Relaxed structures: Co6Ga5Al

In Co6Ga5Al, every Ga atom was replaced by Ge, In or Sn. Each began in the structure of Co6Ga5Al, and the atoms and the lattice relaxed within its symmetry.

Co6Ga5Al (Cmmm), relaxed in PBEsol:
{"group": "Cmmm", "cell": {"a": 4.011, "b": 12.037, "c": 5.673}, "sites": [["Al", "2c", 0, 0.5, 0.5], ["Co", "4k", 0, 0, 0.2485], ["Co", "8n", 0, 0.3328, 0.2502], ["Ga", "2b", 0, 0.5, 0], ["Ga", "4i", 0, 0.1666, 0], ["Ga", "4j", 0, 0.1648, 0.5]]}

Co6Ge5Al (Cmmm), spin-polarized, relaxed in PBEsol:
{"group": "Cmmm", "cell": {"a": 4.046, "b": 12.196, "c": 5.741}, "sites": [["Al", "2c", 0, 0.5, 0.5], ["Co", "4k", 0, 0, 0.2439], ["Co", "8n", 0, 0.331, 0.2521], ["Ge", "2b", 0, 0.5, 0], ["Ge", "4i", 0, 0.1669, 0], ["Ge", "4j", 0, 0.1609, 0.5]]}

Co6In5Al (Cmmm), spin-polarized, relaxed in PBEsol:
{"group": "Cmmm", "cell": {"a": 4.285, "b": 12.87, "c": 6.11}, "sites": [["Al", "2c", 0, 0.5, 0.5], ["Co", "4k", 0, 0, 0.2621], ["Co", "8n", 0, 0.3395, 0.2575], ["In", "2b", 0, 0.5, 0], ["In", "4i", 0, 0.1676, 0], ["In", "4j", 0, 0.1664, 0.5]]}

Co6Sn5Al (Cmmm), spin-polarized, relaxed in PBEsol:
{"group": "Cmmm", "cell": {"a": 4.294, "b": 12.947, "c": 6.194}, "sites": [["Al", "2c", 0, 0.5, 0.5], ["Co", "4k", 0, 0, 0.256], ["Co", "8n", 0, 0.3361, 0.2597], ["Sn", "2b", 0, 0.5, 0], ["Sn", "4i", 0, 0.1674, 0], ["Sn", "4j", 0, 0.1618, 0.5]]}

Co6Sn5Al (Cmmm), held on the lattice of Co6Ga5Al, relaxed in r2SCAN:
{"group": "Cmmm", "cell": {"a": 4.016, "b": 12.055, "c": 5.68}, "sites": [["Al", "2c", 0, 0.5, 0.5], ["Co", "4k", 0, 0, 0.2549], ["Co", "8n", 0, 0.3389, 0.2568], ["Sn", "2b", 0, 0.5, 0], ["Sn", "4i", 0, 0.1685, 0], ["Sn", "4j", 0, 0.1641, 0.5]]}

Co6Sn5Al (Cmmm), held on the lattice of Co6Ga5Al, relaxed in PBEsol:
{"group": "Cmmm", "cell": {"a": 4.011, "b": 12.037, "c": 5.672}, "sites": [["Al", "2c", 0, 0.5, 0.5], ["Co", "4k", 0, 0, 0.2547], ["Co", "8n", 0, 0.3387, 0.2571], ["Sn", "2b", 0, 0.5, 0], ["Sn", "4i", 0, 0.1685, 0], ["Sn", "4j", 0, 0.164, 0.5]]}
